MnNbZn4 (F-43m)

This crystal was modelled from TiNbZn4 (F-43m) by replacing Ti by Mn.

We optimised the atoms and lattice with plane-wave r2SCAN in VASP, keeping the symmetry. We then ran the hybrid HSE06 (VASP) on the result. For comparison we relaxed it with PBEsol (VASP).

Computing times, on virtual CPUs of a shared Intel Xeon server
Method | k-points | One run
r2SCAN (VASP) | 9×9×9 | not given
r2SCAN (GPAW) | 9×9×9 | 2 min on 8 CPUs
PBEsol (VASP) | 9×9×9 | not given
SCAN (VASP) | 9×9×9 | not given
TASK (VASP) | 9×9×9 | not given
HSE06 (VASP) | 8×8×8 | not given
PBEsol+DMFT (w2dynamics) | 14×14×14 | not given
One run is the wall time to compute the 6-atom cell from scratch, at fixed geometry with those k-points, plus any analysis of its bands, orbitals and charges, which differs between methods. HSE06 (VASP) takes its exact exchange from every second k-point along each axis. DMFT's k-points and times are for primitive cells, which can have fewer atoms, and one run covers its bands and all the iterations of its loop.

r2SCAN tends to overstate a metal's moments. The formation energy's elemental references include antiferromagnetic fcc Mn. HSE06 tends to make a metal's bands too wide and its moments too large, so a GGA is often nearer to measurement. The density of states is a broadened average over interpolated bands, and can be 20% or more from the value at the Fermi level itself. Bulk MnNbZn4 was computed with parallel spins. At its relaxed geometry under PBEsol, the lower of two antiparallel starts ends about 25 meV per magnetic atom higher, and no other order was tried. That test may not hold for r2SCAN, which finds much larger moments.

data_MnNbZn4
_symmetry_space_group_name_H-M 'F-43m'
_symmetry_Int_Tables_number 216
_cell_length_a 7.061
_cell_length_b 7.061
_cell_length_c 7.061
_cell_angle_alpha 90
_cell_angle_beta 90
_cell_angle_gamma 90
loop_
_atom_site_label
_atom_site_fract_x
_atom_site_fract_y
_atom_site_fract_z
Mn1 0 0 0
Zn1 0.1252 0.1252 0.6252
Nb1 0.25 0.25 0.25

At 0 K, the machine-learned potential PET-OMat-S finds no imaginary vibration in a supercell of 48 atoms.

Property | r2SCAN | HSE06 | PBEsol
Formation energy (eV/atom) | −0.077 | n/a | 0.026
Spin moment per atom (μB) | 0.12 | 0.10 | 0.08
Volume per atom (Å³) | 14.67 | n/a | 13.77
Density of states at E_F (states/eV per atom) | 0.38 | 0.26 | 0.71

It has no band gap in r2SCAN, and the states at the Fermi level are mainly Nb d, Zn p and Mn d. It has none in HSE06 either. Dynamical mean-field theory (PBEsol+DMFT in w2dynamics; U = 6 eV and J = 0.76 eV on Mn d; U = 3 eV and J = 0.48 eV on Nb d) describes the paramagnet at 600 K. Such results depend on U and J. The paramagnet is a metal whose quasiparticles are damped, so its mass enhancement is rough. It has a mass enhancement of 2.9 and unscreened d moments of up to 2.0 μB.